Relaxed structures: SrPt2As2

A uniaxial stress strained SrPt2As2 along [100]. Positive strain is tensile. Indices refer to the conventional cell of the ordered crystal (P4/nmm). The atoms and the rest of the lattice relaxed, so that the only stress is the imposed one.

SrPt2As2 (P4/nmm), unstable to distortion according to a learned potential, relaxed in PBE (VASP):
{"group": "P4/nmm", "origin": 2, "cell": {"a": 4.544, "c": 9.948}, "sites": [["As", "2b", 0.25, 0.75, 0.5], ["As", "2c", 0.25, 0.25, 0.8723], ["Pt", "2a", 0.25, 0.75, 0], ["Pt", "2c", 0.25, 0.25, 0.6188], ["Sr", "2c", 0.25, 0.25, 0.2505]]}

SrPt2As2 (P4/nmm), -1.5% uniaxial strain along [100], relaxed in PBE (VASP):
{"group": "Pmmn", "origin": 2, "cell": {"a": 4.476, "b": 4.566, "c": 10.014}, "sites": [["As", "2a", 0.25, 0.25, 0.4963], ["As", "2b", 0.25, 0.75, 0.1286], ["Pt", "2a", 0.25, 0.25, 0.0001], ["Pt", "2b", 0.25, 0.75, 0.3802], ["Sr", "2b", 0.25, 0.75, 0.75]]}

SrPt2As2 (P4/nmm), -0.75% uniaxial strain along [100], relaxed in PBE (VASP):
{"group": "Pmmn", "origin": 2, "cell": {"a": 4.51, "b": 4.557, "c": 9.977}, "sites": [["As", "2a", 0.25, 0.25, 0.4981], ["As", "2b", 0.25, 0.75, 0.1281], ["Pt", "2a", 0.25, 0.25, 0], ["Pt", "2b", 0.25, 0.75, 0.3807], ["Sr", "2b", 0.25, 0.75, 0.7497]]}

SrPt2As2 (P4/nmm), +0.75% uniaxial strain along [100], relaxed in PBE (VASP):
{"group": "Pmmn", "origin": 2, "cell": {"a": 4.532, "b": 4.579, "c": 9.92}, "sites": [["As", "2a", 0.25, 0.25, 0.498], ["As", "2b", 0.25, 0.75, 0.1274], ["Pt", "2a", 0.25, 0.25, 0.9999], ["Pt", "2b", 0.25, 0.75, 0.3817], ["Sr", "2b", 0.25, 0.75, 0.7494]]}

SrPt2As2 (P4/nmm), +1.5% uniaxial strain along [100], relaxed in PBE (VASP):
{"group": "Pmmn", "origin": 2, "cell": {"a": 4.521, "b": 4.613, "c": 9.892}, "sites": [["As", "2a", 0.25, 0.25, 0.4962], ["As", "2b", 0.25, 0.75, 0.1272], ["Pt", "2a", 0.25, 0.25, 0.9997], ["Pt", "2b", 0.25, 0.75, 0.3823], ["Sr", "2b", 0.25, 0.75, 0.7494]]}

SrPt2As2 (P4/nmm), +1.5% uniaxial strain along [100], other dimensions held, relaxed in PBE (VASP):
{"group": "Pmmn", "origin": 2, "cell": {"a": 4.544, "b": 4.613, "c": 9.948}, "sites": [["As", "2a", 0.25, 0.25, 0.4973], ["As", "2b", 0.25, 0.75, 0.1271], ["Pt", "2a", 0.25, 0.25, 0.9997], ["Pt", "2b", 0.25, 0.75, 0.3824], ["Sr", "2b", 0.25, 0.75, 0.7495]]}
